Relaxed structures: Ba2SrCa

One point defect at a time was put into Ba2SrCa: Ba-on-Ca antisite; Ba-on-Sr antisite. The perfect cell has 32 atoms. Its lattice was held, and the atoms relaxed.

Ba2SrCa (F-43m), relaxed in SG4 (VASP):
{"group": "F-43m", "cell": {"a": 9.448}, "sites": [["Ba", "4a", 0, 0, 0], ["Ba", "4d", 0.25, 0.25, 0.75], ["Ca", "4c", 0.25, 0.25, 0.25], ["Sr", "4b", 0, 0, 0.5]]}

Ba2SrCa (F-43m), relaxed in LDA (SIESTA):
{"group": "F-43m", "cell": {"a": 8.995}, "sites": [["Ba", "4a", 0, 0, 0], ["Ba", "4d", 0.25, 0.25, 0.75], ["Ca", "4c", 0.25, 0.25, 0.25], ["Sr", "4b", 0, 0, 0.5]]}

A neutral Ba-on-Ca antisite in Ba2SrCa (F-43m), 32-atom cell, relaxed in r2SCAN (our DFT code):
{"group": "F-43m", "cell": {"a": 19.301}, "sites": [["Ba", "4a", 0, 0, 0], ["Ba", "4c", 0.25, 0.25, 0.25], ["Ba", "4d", 0.25, 0.25, 0.75], ["Ba", "16e", 0.1248, 0.1248, 0.6248], ["Ba", "16e", 0.1269, 0.1269, 0.1269], ["Ba", "24f", 0, 0, 0.2525], ["Ca", "4b", 0, 0, 0.5], ["Ca", "24g", 0.0002, 0.25, 0.75], ["Sr", "16e", 0.1255, 0.1255, 0.3745], ["Sr", "16e", 0.1272, 0.1272, 0.8728]]}

A neutral Ba-on-Ca antisite in Ba2SrCa (F-43m), 32-atom cell, relaxed in PBEsol (our DFT code):
{"group": "F-43m", "cell": {"a": 18.725}, "sites": [["Ba", "4a", 0, 0, 0], ["Ba", "4c", 0.25, 0.25, 0.25], ["Ba", "4d", 0.25, 0.25, 0.75], ["Ba", "16e", 0.125, 0.125, 0.625], ["Ba", "16e", 0.127, 0.127, 0.127], ["Ba", "24f", 0, 0, 0.2511], ["Ca", "4b", 0, 0, 0.5], ["Ca", "24g", 0.0003, 0.25, 0.75], ["Sr", "16e", 0.1255, 0.1255, 0.3745], ["Sr", "16e", 0.1271, 0.1271, 0.8729]]}

A neutral Ba-on-Ca antisite in Ba2SrCa (F-43m), 32-atom cell, relaxed in SG4 (VASP):
{"group": "F-43m", "cell": {"a": 18.897}, "sites": [["Ba", "4a", 0, 0, 0], ["Ba", "4c", 0.25, 0.25, 0.25], ["Ba", "4d", 0.25, 0.25, 0.75], ["Ba", "16e", 0.125, 0.125, 0.625], ["Ba", "16e", 0.1271, 0.1271, 0.1271], ["Ba", "24f", 0, 0, 0.2511], ["Ca", "4b", 0, 0, 0.5], ["Ca", "24g", 0.0003, 0.25, 0.75], ["Sr", "16e", 0.1255, 0.1255, 0.3745], ["Sr", "16e", 0.1271, 0.1271, 0.8729]]}

A neutral Ba-on-Ca antisite in Ba2SrCa (F-43m), 32-atom cell, relaxed in r2SCAN+SOC (our DFT code):
{"group": "F-43m", "cell": {"a": 19.3}, "sites": [["Ba", "4a", 0, 0, 0], ["Ba", "4c", 0.25, 0.25, 0.25], ["Ba", "4d", 0.25, 0.25, 0.75], ["Ba", "16e", 0.1249, 0.1249, 0.6249], ["Ba", "16e", 0.1269, 0.1269, 0.1269], ["Ba", "24f", 0, 0, 0.2524], ["Ca", "4b", 0, 0, 0.5], ["Ca", "24g", 0.0002, 0.25, 0.75], ["Sr", "16e", 0.1255, 0.1255, 0.3745], ["Sr", "16e", 0.1272, 0.1272, 0.8728]]}

A neutral Ba-on-Ca antisite in Ba2SrCa (F-43m), 32-atom cell, relaxed in LDA (SIESTA):
{"group": "F-43m", "cell": {"a": 17.991}, "sites": [["Ba", "4a", 0, 0, 0], ["Ba", "4c", 0.25, 0.25, 0.25], ["Ba", "4d", 0.25, 0.25, 0.75], ["Ba", "16e", 0.1249, 0.1249, 0.6249], ["Ba", "16e", 0.1266, 0.1266, 0.1266], ["Ba", "24f", 0, 0, 0.251], ["Ca", "4b", 0, 0, 0.5], ["Ca", "24g", 0.0003, 0.25, 0.75], ["Sr", "16e", 0.1253, 0.1253, 0.3747], ["Sr", "16e", 0.1266, 0.1266, 0.8734]]}

A neutral Ba-on-Sr antisite in Ba2SrCa (F-43m), 32-atom cell, relaxed in r2SCAN (our DFT code):
{"group": "F-43m", "cell": {"a": 19.301}, "sites": [["Ba", "4a", 0, 0, 0], ["Ba", "4b", 0, 0, 0.5], ["Ba", "4d", 0.25, 0.25, 0.75], ["Ba", "16e", 0.1243, 0.1243, 0.6243], ["Ba", "16e", 0.1252, 0.1252, 0.1252], ["Ba", "24g", 0.0012, 0.25, 0.25], ["Ca", "16e", 0.1239, 0.1239, 0.8761], ["Ca", "16e", 0.1248, 0.1248, 0.3752], ["Sr", "4c", 0.25, 0.25, 0.25], ["Sr", "24f", 0, 0, 0.2498]]}

A neutral Ba-on-Sr antisite in Ba2SrCa (F-43m), 32-atom cell, relaxed in PBEsol (our DFT code):
{"group": "F-43m", "cell": {"a": 18.725}, "sites": [["Ba", "4a", 0, 0, 0], ["Ba", "4b", 0, 0, 0.5], ["Ba", "4d", 0.25, 0.25, 0.75], ["Ba", "16e", 0.1243, 0.1243, 0.6243], ["Ba", "16e", 0.1251, 0.1251, 0.1251], ["Ba", "24g", 0.0006, 0.25, 0.25], ["Ca", "16e", 0.1242, 0.1242, 0.8758], ["Ca", "16e", 0.1247, 0.1247, 0.3753], ["Sr", "4c", 0.25, 0.25, 0.25], ["Sr", "24f", 0, 0, 0.2497]]}

A neutral Ba-on-Sr antisite in Ba2SrCa (F-43m), 32-atom cell, relaxed in SG4 (VASP):
{"group": "F-43m", "cell": {"a": 18.897}, "sites": [["Ba", "4a", 0, 0, 0], ["Ba", "4b", 0, 0, 0.5], ["Ba", "4d", 0.25, 0.25, 0.75], ["Ba", "16e", 0.1243, 0.1243, 0.6243], ["Ba", "16e", 0.1252, 0.1252, 0.1252], ["Ba", "24g", 0.0007, 0.25, 0.25], ["Ca", "16e", 0.1242, 0.1242, 0.8758], ["Ca", "16e", 0.1248, 0.1248, 0.3752], ["Sr", "4c", 0.25, 0.25, 0.25], ["Sr", "24f", 0, 0, 0.2497]]}

A neutral Ba-on-Sr antisite in Ba2SrCa (F-43m), 32-atom cell, relaxed in r2SCAN+SOC (our DFT code):
{"group": "F-43m", "cell": {"a": 19.3}, "sites": [["Ba", "4a", 0, 0, 0], ["Ba", "4b", 0, 0, 0.5], ["Ba", "4d", 0.25, 0.25, 0.75], ["Ba", "16e", 0.1243, 0.1243, 0.6243], ["Ba", "16e", 0.1252, 0.1252, 0.1252], ["Ba", "24g", 0.0012, 0.25, 0.25], ["Ca", "16e", 0.124, 0.124, 0.876], ["Ca", "16e", 0.1248, 0.1248, 0.3752], ["Sr", "4c", 0.25, 0.25, 0.25], ["Sr", "24f", 0, 0, 0.2498]]}

A neutral Ba-on-Sr antisite in Ba2SrCa (F-43m), 32-atom cell, relaxed in LDA (SIESTA):
{"group": "F-43m", "cell": {"a": 17.991}, "sites": [["Ba", "4a", 0, 0, 0], ["Ba", "4b", 0, 0, 0.5], ["Ba", "4d", 0.25, 0.25, 0.75], ["Ba", "16e", 0.1246, 0.1246, 0.6246], ["Ba", "16e", 0.1253, 0.1253, 0.1253], ["Ba", "24g", 0.0004, 0.25, 0.25], ["Ca", "16e", 0.1245, 0.1245, 0.8755], ["Ca", "16e", 0.1249, 0.1249, 0.3751], ["Sr", "4c", 0.25, 0.25, 0.25], ["Sr", "24f", 0, 0, 0.2497]]}
